Relaxed structures: Cd2Hg4Se3Te3

In Cd2Hg4Se3Te3, one Hg atom in 12 (next to 2 Se and 2 Te) was replaced by Li, Ga or In. All runs used one cell of 36 atoms, in which the atoms and the lattice relaxed.

Cd2Hg4Se3Te3 (Cm), relaxed in r2SCAN (our DFT code):
{"group": "Cm", "cell": {"a": 7.78, "b": 13.54, "c": 7.788, "beta": 109.19}, "sites": [["Cd", "4b", 0.322, 0.1769, 0.486], ["Hg", "2a", 0.3262, 0, 0.9926], ["Hg", "2a", 0.3406, 0.5, 0.5099], ["Hg", "4b", 0.3431, 0.341, 0.0116], ["Se", "2a", 0.4607, 0.5, 0.8769], ["Se", "4b", 0.4593, 0.3367, 0.3774], ["Te", "2a", 0.4553, 0, 0.3768], ["Te", "4b", 0.4592, 0.1703, 0.872]]}

Cd2Hg4Se3Te3 (Cm), relaxed in PBEsol (our DFT code):
{"group": "Cm", "cell": {"a": 7.706, "b": 13.425, "c": 7.71, "beta": 109.11}, "sites": [["Cd", "4b", 0.3223, 0.1766, 0.4864], ["Hg", "2a", 0.3251, 0, 0.9935], ["Hg", "2a", 0.3419, 0.5, 0.5093], ["Hg", "4b", 0.343, 0.3407, 0.0112], ["Se", "2a", 0.4601, 0.5, 0.8765], ["Se", "4b", 0.4591, 0.3367, 0.3771], ["Te", "2a", 0.4559, 0, 0.3775], ["Te", "4b", 0.459, 0.17, 0.8719]]}

Cd2Hg4Se3Te3 (Cm), relaxed in BEEF-vdW (VASP):
{"group": "Cm", "cell": {"a": 7.96, "b": 13.866, "c": 7.979, "beta": 109.18}, "sites": [["Cd", "4b", 0.3225, 0.1765, 0.4866], ["Hg", "2a", 0.3265, 0, 0.993], ["Hg", "2a", 0.3395, 0.5, 0.5093], ["Hg", "4b", 0.3434, 0.3402, 0.0117], ["Se", "2a", 0.4602, 0.5, 0.8769], ["Se", "4b", 0.46, 0.3358, 0.378], ["Te", "2a", 0.4539, 0, 0.3767], ["Te", "4b", 0.459, 0.17, 0.8708]]}

Cd2Hg4Se3Te3 (Cm), relaxed in HSE06 (our DFT code):
{"group": "Cm", "cell": {"a": 7.799, "b": 13.497, "c": 7.788, "beta": 109.6}, "sites": [["Cd", "4b", 0.3224, 0.1766, 0.4873], ["Hg", "2a", 0.3246, 0, 0.9943], ["Hg", "2a", 0.3415, 0.5, 0.5077], ["Hg", "4b", 0.3423, 0.3404, 0.0093], ["Se", "2a", 0.4604, 0.5, 0.8763], ["Se", "4b", 0.4591, 0.3367, 0.3766], ["Te", "2a", 0.4568, 0, 0.3781], ["Te", "4b", 0.4595, 0.1696, 0.8736]]}

Li substituting for Hg (next to 2 Se and 2 Te) in Cd2Hg4Se3Te3 (Cm), 1 in 12, relaxed in r2SCAN (our DFT code):
36
Lattice="-1.277 -6.7198 -7.3245 -1.3165 6.7326 -7.3292 10.3095 -0.0277 -7.3154" pbc="T T T"
Se 7.733 -0.091 -21.065
Hg 7.706 0.024 -18.41
Se 6.45 -2.211 -17.42
Te 2.571 -0.01 -17.402
Se 6.434 2.179 -17.371
Hg 6.403 -2.166 -14.752
Hg 6.49 2.104 -14.655
Hg 2.581 -0.102 -14.571
Te 5.136 -4.457 -13.7
Te 1.091 -2.289 -13.723
Te 9.02 -2.308 -13.715
Se 5.134 -0.022 -13.739
Te 1.265 2.261 -13.728
Te 9.097 2.425 -13.745
Te 5.113 4.415 -13.727
Hg 5.125 0.012 -11.039
Cd 5.227 -4.371 -10.861
Cd 1.345 -2.402 -10.924
Cd 9.116 -2.417 -10.882
Cd 9.078 2.346 -10.93
Cd 1.31 2.385 -10.895
Cd 5.188 4.345 -10.894
Se 0.013 -4.553 -10.076
Se 3.87 -2.209 -10.089
Te 0.029 -0.018 -10.067
Te 7.771 -0.028 -10.076
Se 3.85 2.191 -10.065
Se -0.021 4.495 -10.04
Li -0.122 4.73 -7.548
Hg -0.073 -4.638 -7.384
Hg 3.797 -2.141 -7.409
Hg 3.764 2.234 -7.358
Hg 7.82 -0.01 -7.245
Hg -0.019 0.086 -7.235
Se 2.556 0.004 -6.425
Hg 2.487 -0.096 -3.733

Li substituting for Hg (next to 2 Se and 2 Te) in Cd2Hg4Se3Te3 (Cm), 1 in 12, relaxed in PBEsol (our DFT code):
36
Lattice="-1.2623 -6.6582 -7.2603 -1.3121 6.6723 -7.2645 10.2037 -0.036 -7.2457" pbc="T T T"
Se 7.646 -0.095 -20.859
Hg 7.605 0.007 -18.224
Se 6.38 -2.205 -17.256
Te 2.538 -0.017 -17.242
Se 6.361 2.155 -17.21
Hg 6.328 -2.152 -14.608
Hg 6.42 2.096 -14.524
Hg 2.553 -0.108 -14.438
Te 5.079 -4.427 -13.574
Te 1.06 -2.277 -13.603
Te 8.926 -2.286 -13.59
Se 5.081 -0.019 -13.615
Te 1.246 2.23 -13.605
Te 9.016 2.41 -13.625
Te 5.054 4.376 -13.601
Hg 5.062 0.004 -10.942
Cd 5.172 -4.342 -10.767
Cd 1.324 -2.38 -10.832
Cd 9.024 -2.399 -10.788
Cd 8.983 2.312 -10.84
Cd 1.292 2.353 -10.805
Cd 5.126 4.303 -10.798
Se 0.012 -4.515 -9.979
Se 3.828 -2.195 -10
Te 0.022 -0.021 -9.98
Te 7.691 -0.036 -9.988
Se 3.807 2.164 -9.971
Se -0.023 4.448 -9.955
Li -0.131 4.707 -7.49
Hg -0.075 -4.587 -7.309
Hg 3.758 -2.134 -7.345
Hg 3.719 2.202 -7.293
Hg 7.745 -0.013 -7.187
Hg -0.008 0.09 -7.176
Se 2.533 -0.005 -6.362
Hg 2.46 -0.086 -3.694

Li substituting for Hg (next to 2 Se and 2 Te) in Cd2Hg4Se3Te3 (Cm), 1 in 12, relaxed in BEEF-vdW (VASP):
36
Lattice="-1.2971 -6.8713 -7.5066 -1.3625 6.9065 -7.5273 10.5138 -0.0391 -7.4948" pbc="T T T"
Se 7.904 -0.118 -21.625
Hg 7.854 0.026 -18.895
Se 6.568 -2.272 -17.872
Te 2.616 0.003 -17.841
Se 6.548 2.246 -17.83
Hg 6.521 -2.218 -15.138
Hg 6.61 2.181 -15.041
Hg 2.619 -0.089 -14.944
Te 1.081 -2.329 -14.07
Se 5.237 -0.014 -14.09
Te 1.279 2.33 -14.061
Te 9.285 2.502 -14.092
Te 5.191 4.529 -14.071
Te 5.248 -4.569 -14.034
Te 9.198 -2.363 -14.048
Hg 5.216 0.028 -11.315
Cd 9.297 -2.47 -11.155
Cd 1.355 -2.442 -11.213
Cd 9.246 2.39 -11.218
Cd 1.311 2.457 -11.17
Cd 5.269 4.457 -11.176
Cd 5.33 -4.48 -11.135
Se 3.937 -2.272 -10.355
Se 0.007 -4.639 -10.333
Te 0.026 -0.006 -10.323
Te 7.927 -0.033 -10.33
Se 3.905 2.262 -10.317
Se -0.05 4.604 -10.268
Li -0.129 4.839 -7.758
Hg -0.074 -4.735 -7.57
Hg 3.861 -2.191 -7.611
Hg 3.831 2.302 -7.532
Hg 7.987 -0.024 -7.429
Hg -0.03 0.108 -7.422
Se 2.605 0.003 -6.573
Hg 2.53 -0.106 -3.807

Li substituting for Hg (next to 2 Se and 2 Te) in Cd2Hg4Se3Te3 (Cm), 1 in 12, relaxed in HSE06 (our DFT code):
36
Lattice="-1.2842 -6.7189 -7.3323 -1.3134 6.7227 -7.3306 10.3126 -0.0233 -7.3177" pbc="T T T"
Se 7.734 -0.087 -21.065
Hg 7.684 0.01 -18.405
Se 6.443 -2.216 -17.417
Te 2.561 -0.016 -17.413
Se 6.435 2.177 -17.378
Hg 6.401 -2.162 -14.743
Hg 6.488 2.107 -14.664
Hg 2.592 -0.105 -14.586
Te 9.1 2.408 -13.759
Te 5.136 -4.461 -13.718
Te 1.102 -2.295 -13.745
Te 9.022 -2.298 -13.731
Se 5.135 -0.02 -13.739
Te 1.267 2.248 -13.743
Te 5.125 4.417 -13.736
Hg 5.109 0.002 -11.029
Cd 5.224 -4.373 -10.876
Cd 1.337 -2.395 -10.941
Cd 9.114 -2.405 -10.893
Cd 9.079 2.344 -10.942
Cd 1.308 2.378 -10.905
Cd 5.19 4.342 -10.897
Se 0.004 -4.547 -10.078
Se 3.864 -2.213 -10.087
Te 0.013 -0.018 -10.083
Te 7.761 -0.024 -10.082
Se 3.85 2.187 -10.067
Se -0.02 4.492 -10.051
Li -0.119 4.717 -7.549
Hg -0.076 -4.634 -7.384
Hg 3.805 -2.146 -7.405
Hg 3.771 2.214 -7.359
Hg 7.839 -0.008 -7.256
Hg 0.003 0.078 -7.257
Se 2.562 -0.004 -6.42
Hg 2.477 -0.081 -3.715

Ga substituting for Hg (next to 2 Se and 2 Te) in Cd2Hg4Se3Te3 (Cm), 1 in 12, relaxed in r2SCAN (our DFT code):
36
Lattice="-1.3165 -6.7361 -7.3132 -1.263 6.7661 -7.3503 10.3816 0.0613 -7.343" pbc="T T T"
Se 7.888 -0.063 -21.196
Hg 7.769 -0.005 -18.425
Se 6.529 2.263 -17.507
Se 6.481 -2.148 -17.422
Te 2.677 0.069 -17.389
Hg 6.416 2.225 -14.822
Hg 6.454 -2.086 -14.714
Hg 2.608 0.087 -14.558
Te 1.156 -2.249 -13.8
Se 5.184 0.08 -13.781
Te 9.127 2.493 -13.824
Te 5.196 4.533 -13.755
Te 5.185 -4.407 -13.733
Te 9.087 -2.231 -13.69
Te 1.298 2.394 -13.653
Hg 5.137 0.034 -11.093
Cd 9.164 2.478 -10.962
Cd 5.236 -4.319 -10.906
Cd 1.308 -2.345 -10.935
Cd 5.261 4.402 -10.92
Cd 9.145 -2.32 -10.845
Cd 1.364 2.452 -10.811
Te 7.827 0.096 -10.168
Se -0.015 -4.494 -10.096
Se 3.858 -2.168 -10.138
Te 0.041 0.047 -10.101
Se 3.914 2.262 -10.098
Se 0.026 4.609 -9.877
Hg -0.026 -4.607 -7.405
Hg 3.835 -2.124 -7.448
Hg 7.84 0.019 -7.351
Hg 3.867 2.112 -7.406
Ga -0.031 4.611 -7.404
Hg 0.027 0.002 -7.279
Se 2.562 0.012 -6.401
Hg 2.631 0.066 -3.718

Ga substituting for Hg (next to 2 Se and 2 Te) in Cd2Hg4Se3Te3 (Cm), 1 in 12, relaxed in PBEsol (our DFT code):
36
Lattice="-1.3083 -6.6791 -7.25 -1.2555 6.7067 -7.2848 10.2761 0.0595 -7.2711" pbc="T T T"
Se 7.788 -0.039 -20.985
Hg 7.672 0.002 -18.253
Se 6.409 -2.131 -17.261
Se 6.453 2.242 -17.338
Te 2.633 0.065 -17.249
Hg 6.353 2.209 -14.677
Hg 6.376 -2.078 -14.583
Hg 2.589 0.085 -14.452
Te 1.156 -2.222 -13.668
Se 5.131 0.077 -13.653
Te 9.027 2.452 -13.686
Te 5.125 -4.378 -13.607
Te 8.988 -2.205 -13.568
Te 5.138 4.494 -13.623
Te 1.281 2.365 -13.539
Hg 5.073 0.034 -10.988
Cd 9.065 2.447 -10.854
Cd 5.177 -4.285 -10.808
Cd 1.291 -2.328 -10.834
Cd 9.044 -2.301 -10.754
Cd 5.203 4.362 -10.818
Cd 1.346 2.418 -10.729
Te 7.741 0.089 -10.072
Se -0.02 -4.462 -10.004
Se 3.818 -2.148 -10.042
Te 0.033 0.043 -10.015
Se 3.871 2.238 -9.999
Se 0.021 4.563 -9.817
Hg 3.793 -2.107 -7.378
Hg -0.035 -4.558 -7.339
Hg 7.77 0.015 -7.281
Hg 3.815 2.11 -7.332
Ga -0.036 4.573 -7.335
Hg 0.038 0.004 -7.221
Se 2.54 0.012 -6.336
Hg 2.575 0.042 -3.67

Ga substituting for Hg (next to 2 Se and 2 Te) in Cd2Hg4Se3Te3 (Cm), 1 in 12, relaxed in BEEF-vdW (VASP):
36
Lattice="-1.3072 -6.9284 -7.5003 -1.2947 6.9364 -7.5099 10.6275 0.0149 -7.544" pbc="T T T"
Se 8.13 -0.166 -21.733
Hg 7.975 -0.059 -18.875
Se 6.678 -2.287 -17.857
Se 6.706 2.276 -17.933
Te 2.8 0.017 -17.813
Hg 6.567 2.258 -15.183
Hg 6.631 -2.195 -15.072
Hg 2.675 0.064 -14.916
Te 9.364 2.494 -14.175
Te 5.354 -4.591 -14.079
Te 1.214 -2.349 -14.14
Se 5.331 0.029 -14.131
Te 5.337 4.611 -14.075
Te 9.337 -2.35 -14.031
Te 1.347 2.414 -13.973
Hg 5.276 0.009 -11.369
Cd 9.379 2.496 -11.253
Cd 5.386 -4.473 -11.194
Cd 1.359 -2.42 -11.209
Cd 5.389 4.485 -11.178
Cd 9.379 -2.428 -11.125
Cd 1.405 2.489 -11.065
Se 0.023 -4.625 -10.352
Se 3.974 -2.277 -10.41
Te 8.042 0.045 -10.439
Te 0.079 0.019 -10.343
Se 4.017 2.293 -10.345
Se 0.046 4.698 -10.111
Hg -0.023 -4.738 -7.584
Hg 3.94 -2.221 -7.645
Hg 8.025 -0.018 -7.562
Hg 3.951 2.163 -7.579
Ga -0.036 4.711 -7.588
Hg 0.034 -0.006 -7.454
Se 2.646 -0.024 -6.574
Hg 2.718 0.103 -3.821

Ga substituting for Hg (next to 2 Se and 2 Te) in Cd2Hg4Se3Te3 (Cm), 1 in 12, relaxed in HSE06 (our DFT code):
36
Lattice="-1.2908 -6.7578 -7.3398 -1.2707 6.7682 -7.3531 10.3837 0.0226 -7.3708" pbc="T T T"
Se 7.914 -0.118 -21.241
Hg 7.757 -0.031 -18.451
Se 6.515 -2.2 -17.457
Se 6.538 2.218 -17.512
Te 2.675 0.02 -17.445
Hg 6.464 -2.137 -14.753
Hg 6.42 2.19 -14.829
Hg 2.643 0.065 -14.631
Te 9.148 2.429 -13.865
Te 5.21 -4.47 -13.782
Te 1.177 -2.269 -13.842
Se 5.201 0.029 -13.805
Te 5.21 4.504 -13.788
Te 9.109 -2.271 -13.744
Te 1.304 2.344 -13.707
Hg 5.136 0.011 -11.1
Cd 1.332 -2.359 -10.96
Cd 9.16 2.436 -10.991
Cd 5.253 -4.364 -10.946
Cd 9.148 -2.365 -10.897
Cd 1.373 2.415 -10.858
Cd 5.266 4.385 -10.943
Se 3.884 -2.201 -10.156
Te 7.829 0.048 -10.188
Se 0.013 -4.526 -10.119
Te 0.036 0.022 -10.124
Se 3.922 2.231 -10.11
Se 0.033 4.588 -9.91
Hg 3.842 -2.153 -7.459
Hg -0.028 -4.607 -7.433
Hg 7.855 -0.009 -7.382
Hg 3.853 2.129 -7.421
Ga -0.046 4.611 -7.429
Hg 0.071 -0.01 -7.313
Se 2.591 -0.005 -6.423
Hg 2.599 0.065 -3.724

In substituting for Hg (next to 2 Se and 2 Te) in Cd2Hg4Se3Te3 (Cm), 1 in 12, relaxed in r2SCAN (our DFT code):
36
Lattice="-1.2742 -6.7872 -7.3907 -1.3104 6.76 -7.3593 10.4077 -0.0449 -7.3872" pbc="T T T"
Se 7.837 -0.119 -21.246
Hg 7.762 -0.073 -18.487
Se 6.507 2.159 -17.55
Se 6.518 -2.304 -17.541
Te 2.678 -0.061 -17.507
Hg 6.384 2.147 -14.871
Hg 6.466 -2.205 -14.847
Hg 2.654 0.027 -14.683
Se 5.208 -0.052 -13.858
Te 5.224 -4.533 -13.812
Te 1.321 -2.361 -13.838
Te 9.1 -2.377 -13.798
Te 9.081 2.228 -13.831
Te 1.29 2.289 -13.768
Te 5.182 4.435 -13.779
Hg 5.161 -0.027 -11.164
Cd 5.268 -4.41 -10.977
Cd 1.353 -2.409 -10.973
Cd 9.164 -2.433 -10.96
Cd 9.157 2.353 -10.971
Cd 1.361 2.369 -10.929
Cd 5.25 4.327 -10.943
Se 0.015 -4.574 -10.173
Se 3.903 -2.257 -10.191
Te 0.043 -0.028 -10.163
Te 7.837 -0.045 -10.19
Se 3.903 2.169 -10.149
Se 0.009 4.549 -10.097
Hg -0.012 -4.607 -7.475
Hg 3.881 -2.183 -7.502
Hg 3.886 2.056 -7.46
Hg 7.833 -0.035 -7.371
In -0.053 4.598 -7.442
Hg 0.047 -0.055 -7.348
Se 2.58 -0.06 -6.462
Hg 2.646 0.097 -3.786

In substituting for Hg (next to 2 Se and 2 Te) in Cd2Hg4Se3Te3 (Cm), 1 in 12, relaxed in PBEsol (our DFT code):
36
Lattice="-1.2748 -6.7222 -7.3243 -1.305 6.7012 -7.2996 10.3078 -0.0366 -7.3099" pbc="T T T"
Se 7.73 -0.076 -21.036
Hg 7.672 -0.067 -18.313
Se 6.438 -2.265 -17.374
Te 2.626 -0.049 -17.363
Se 6.43 2.146 -17.395
Hg 6.392 -2.179 -14.701
Hg 6.325 2.131 -14.738
Hg 2.625 0.028 -14.567
Te 5.156 -4.485 -13.686
Te 1.302 -2.324 -13.702
Te 9.006 -2.332 -13.671
Se 5.147 -0.039 -13.726
Te 8.979 2.209 -13.689
Te 5.121 4.401 -13.659
Te 1.263 2.269 -13.65
Hg 5.096 -0.027 -11.054
Cd 5.205 -4.367 -10.88
Cd 1.33 -2.382 -10.87
Cd 9.064 -2.402 -10.862
Cd 9.066 2.343 -10.861
Cd 5.195 4.303 -10.852
Cd 1.342 2.345 -10.841
Se 0.003 -4.531 -10.08
Se 3.858 -2.23 -10.089
Te 0.027 -0.022 -10.075
Te 7.755 -0.034 -10.097
Se 3.861 2.159 -10.06
Se -0.006 4.506 -10.024
Hg -0.02 -4.553 -7.412
Hg 3.832 -2.161 -7.423
Hg 3.836 2.059 -7.397
In -0.063 4.565 -7.369
Hg 0.062 -0.04 -7.283
Hg 7.758 -0.035 -7.303
Se 2.561 -0.047 -6.392
Hg 2.59 0.06 -3.73

In substituting for Hg (next to 2 Se and 2 Te) in Cd2Hg4Se3Te3 (Cm), 1 in 12, relaxed in BEEF-vdW (VASP):
36
Lattice="-1.3104 -6.9534 -7.5414 -1.3019 6.9566 -7.5458 10.6616 0.0089 -7.581" pbc="T T T"
Se 8.081 -0.041 -21.776
Hg 7.985 -0.033 -18.926
Se 6.695 -2.306 -17.969
Se 6.709 2.296 -18.007
Te 2.802 0.006 -17.925
Hg 6.55 2.255 -15.259
Hg 6.616 -2.218 -15.199
Hg 2.731 0.075 -15.033
Te 1.364 -2.362 -14.152
Se 5.359 0.012 -14.197
Te 9.33 2.377 -14.184
Te 5.365 -4.602 -14.138
Te 9.328 -2.358 -14.123
Te 1.363 2.398 -14.073
Te 5.36 4.62 -14.132
Hg 5.286 -0.001 -11.427
Cd 9.401 2.467 -11.262
Cd 5.394 -4.49 -11.246
Cd 1.39 -2.433 -11.224
Cd 9.389 -2.439 -11.221
Cd 1.419 2.459 -11.169
Cd 5.4 4.489 -11.234
Te 8.053 0.019 -10.464
Se 0.027 -4.642 -10.399
Se 4.004 -2.291 -10.431
Te 0.08 0.009 -10.389
Se 4.027 2.292 -10.404
Se 0.047 4.697 -10.317
Hg 3.972 -2.233 -7.665
Hg -0.012 -4.703 -7.623
Hg 8.019 -0.003 -7.586
Hg 3.984 2.147 -7.645
In -0.027 4.726 -7.613
Hg 0.056 -0.042 -7.5
Se 2.666 -0.024 -6.612
Hg 2.721 0.115 -3.858

In substituting for Hg (next to 2 Se and 2 Te) in Cd2Hg4Se3Te3 (Cm), 1 in 12, relaxed in HSE06 (our DFT code):
36
Lattice="-1.2831 -6.7764 -7.3988 -1.2816 6.7742 -7.3969 10.4121 0.0002 -7.4249" pbc="T T T"
Se 7.869 -0.034 -21.334
Hg 7.77 -0.03 -18.561
Se 6.539 -2.23 -17.589
Te 2.681 -0.008 -17.577
Se 6.544 2.205 -17.615
Hg 6.471 -2.163 -14.893
Hg 6.407 2.17 -14.936
Hg 2.685 0.059 -14.767
Te 5.226 -4.49 -13.87
Te 1.313 -2.298 -13.877
Te 9.117 -2.298 -13.856
Se 5.223 -0.003 -13.897
Te 9.114 2.296 -13.894
Te 5.22 4.484 -13.863
Te 1.316 2.314 -13.823
Hg 5.157 -0.006 -11.187
Cd 5.269 -4.39 -11.027
Cd 1.361 -2.376 -10.998
Cd 9.159 -2.392 -11.013
Cd 1.387 2.376 -10.977
Cd 9.176 2.402 -11.022
Cd 5.277 4.378 -11.016
Se 0.025 -4.549 -10.185
Se 3.916 -2.224 -10.206
Te 0.034 0.003 -10.183
Te 7.845 0.007 -10.231
Se 3.932 2.214 -10.187
Se 0.034 4.57 -10.116
Hg -0.012 -4.577 -7.501
Hg 3.869 -2.17 -7.512
Hg 3.883 2.106 -7.506
In -0.044 4.614 -7.471
Hg 0.093 -0.039 -7.375
Hg 7.834 -0.011 -7.426
Se 2.611 -0.016 -6.482
Hg 2.607 0.071 -3.783
